Computed properties of C10H6F2AuI4N2 (P-1)

C10H6F2AuI4N2 was derived from C10H6Cl2CuI4N2 (P-1) by replacing Cu by Au, then replacing Cl by F.

Method
Structure relaxed by r2SCAN+D3(BJ) in our DFT code. Relaxed separately: the hybrid HSE06+D3(BJ) (our DFT code).

Computing times, on virtual CPUs of a shared AMD EPYC server
Method | k-points | One run
r2SCAN+D3(BJ) (our DFT code) | 5×4×4 | 98 s on 2 CPUs
r2SCAN+D3(BJ) (VASP) | 5×4×4 | not given
MS-PBEl (VASP) | 5×4×4 | not given
r2SCAN (our DFT code) | 5×4×4 | 64 s on 2 CPUs
HSE06+D3(BJ) (our DFT code) | 5×4×4 | 78 s on 8 CPUs
One run is the wall time to compute the 25-atom cell from scratch, at fixed geometry with those k-points, plus any analysis of its bands, orbitals and charges, which differs between methods.

The formation energy's elemental references include diamond-cubic C and the I2 molecule. HSE06+D3(BJ) (our DFT code): In tests on layered crystals, this functional made a layer's own lattice about 1% too small, and put the layers about 3% too close. HSE06+D3(BJ) tends to make a metal's bands too wide and its moments too large, so a GGA is often nearer to measurement. The density of states is a broadened average over interpolated bands, and can be 20% or more from the value at the Fermi level itself. The k-mesh alone can make changes of about 3% in the density of states, so its trend here is hardly resolved. A review of the runs doubts the density of states, as the average over energy may be far from the value at the Fermi level itself, and can even change the other way.

Structure
data_C10H6F2AuI4N2
_symmetry_space_group_name_H-M 'P-1'
_symmetry_Int_Tables_number 2
_cell_length_a 6.399
_cell_length_b 8.585
_cell_length_c 8.77
_cell_angle_alpha 111.23
_cell_angle_beta 104.52
_cell_angle_gamma 94.74
loop_
_atom_site_label
_atom_site_fract_x
_atom_site_fract_y
_atom_site_fract_z
H1 0.3552 0.4808 0.6566
H2 0.1531 0.4735 0.8602
H3 0.3296 0.9121 0.2461
C1 0.5281 0.2828 0.6868
C2 0.3822 0.3934 0.7196
C3 0.2684 0.3895 0.8336
C4 0.3012 0.2751 0.9118
C5 0.442 0.8247 0.2274
N1 0.4455 0.1721 0.8823
F1 0.7819 0.1922 0.1942
Au1 0.5 0 0
I1 0.1094 0.2501 0.0669
I2 0.6828 0.2619 0.4977

Properties
Method | Formation energy (eV/atom) | Volume per atom (Å³) | Density of states within 0.4 eV of E_F (states/eV per atom)
r2SCAN+D3(BJ) | −0.088 | 17.07 | 0.11
HSE06+D3(BJ) | −0.035 | 16.67 | 0.11

It has no band gap in r2SCAN+D3(BJ), and the states at the Fermi level are mainly Au d and F p. It has none in HSE06+D3(BJ) either. The hybrid HSE06+D3(BJ) in the program VASP has no result, as it failed a test of convergence.